Relaxed structures: NbMoSe2Te2

The amount of V in NbMoSe2Te2 was varied, by putting it in place of one Nb atom in cells of 54 and 24 atoms. In each cell the atoms and the lattice relaxed.

NbMoSe2Te2 (P-6m2), relaxed in PBE+D3(BJ) (VASP):
{"group": "P-6m2", "cell": {"a": 3.484, "c": 12.686}, "sites": [["Mo", "1a", 0, 0, 0], ["Nb", "1b", 0, 0, 0.5], ["Se", "2h", "1/3", "2/3", 0.3699], ["Te", "2i", "2/3", "1/3", 0.1429]]}

V substituting for Nb in NbMoSe2Te2 (P-6m2), 11.1% V, spin-polarized, relaxed in PBE+D3(BJ) (VASP):
{"group": "P-6m2", "cell": {"a": 10.441, "c": 12.669}, "sites": [["Mo", "1a", 0, 0, 0], ["Mo", "1c", "1/3", "2/3", 0], ["Mo", "1e", "2/3", "1/3", 0], ["Mo", "6l", 0.3333, 0.0002, 0], ["Nb", "1d", "1/3", "2/3", 0.5], ["Nb", "1f", "2/3", "1/3", 0.5], ["Nb", "6m", 0.3368, 0.001, 0.5], ["Se", "6n", 0.1086, 0.2173, 0.3743], ["Se", "6n", 0.1119, 0.5559, 0.3686], ["Se", "6n", 0.4442, 0.2221, 0.3694], ["Te", "6n", 0.222, 0.444, 0.1432], ["Te", "6n", 0.2221, 0.111, 0.1434], ["Te", "6n", 0.5556, 0.1111, 0.143], ["V", "1b", 0, 0, 0.5]]}

V substituting for Nb in NbMoSe2Te2 (P-6m2), 25% V, spin-polarized, relaxed in PBE+D3(BJ) (VASP):
{"group": "P-6m2", "cell": {"a": 6.946, "c": 12.666}, "sites": [["Mo", "1a", 0, 0, 0], ["Mo", "3j", 0.001, 0.5005, 0], ["Nb", "3k", 0.5002, 0.0003, 0.5], ["Se", "2i", "2/3", "1/3", 0.3694], ["Se", "6n", 0.1626, 0.3251, 0.3726], ["Te", "2h", "1/3", "2/3", 0.1444], ["Te", "6n", 0.3333, 0.1666, 0.1431], ["V", "1b", 0, 0, 0.5]]}

V substituting for Nb in NbMoSe2Te2 (P-6m2), 25% V, spin-polarized, relaxed in r2SCAN+rVV10 (our DFT code) (doubtful):
{"group": "P-6m2", "cell": {"a": 7.009, "c": 13.404}, "sites": [["Mo", "1a", 0, 0, 0], ["Mo", "3j", 0.0003, 0.5002, 0], ["Nb", "3k", 0.0065, 0.5033, 0.5], ["Se", "2i", "2/3", "1/3", 0.3787], ["Se", "6n", 0.1639, 0.3277, 0.3785], ["Te", "2h", "1/3", "2/3", 0.1351], ["Te", "6n", 0.3334, 0.1667, 0.1347], ["V", "1b", 0, 0, 0.5]]}
